Crystal record: Sr3Fe2O5I2 (I4/mmm)

This crystal was derived from Sr3Fe2O5Br2 (I4/mmm) by replacing Br by I.

We optimised the atoms and lattice with plane-wave PBE+D3(BJ) in VASP, keeping the symmetry.

Computing times, on virtual CPUs of a shared server
Method | k-points | One run
PBE+D3(BJ) (VASP) | 8×8×8 | 4.1 min on 16 CPUs
One run is the wall time to compute the 12-atom cell from scratch, at fixed geometry with those k-points, plus any analysis of its bands, orbitals and charges, which differs between methods.

The density of states is a broadened average over interpolated bands, and can be 20% or more from the value at the Fermi level itself. PBE+D3(BJ) often misses the gap of magnetic compounds like this one. The formation energy's elemental references include the I2 molecule. The spins were started parallel, and another order may lie lower.

data_Sr3Fe2O5I2
_symmetry_space_group_name_H-M 'I4/mmm'
_symmetry_Int_Tables_number 139
_cell_length_a 3.954
_cell_length_b 3.954
_cell_length_c 27.831
_cell_angle_alpha 90
_cell_angle_beta 90
_cell_angle_gamma 90
loop_
_atom_site_label
_atom_site_fract_x
_atom_site_fract_y
_atom_site_fract_z
O1 0 0.5 0.0747
O2 0 0 0.5
Fe1 0 0 0.4318
I1 0 0 0.305
Sr1 0 0 0.1318
Sr2 0 0 0

Formation energy (eV/atom): PBE+D3(BJ) gives −2.073
Spin moment per atom (μB): PBE+D3(BJ) gives 0.65
Volume per atom (Å³): PBE+D3(BJ) gives 18.13
Density of states within 0.4 eV of E_F (states/eV per atom): PBE+D3(BJ) gives 0.34

It has no band gap in PBE+D3(BJ), and the states at the Fermi level are mainly Fe d and O p.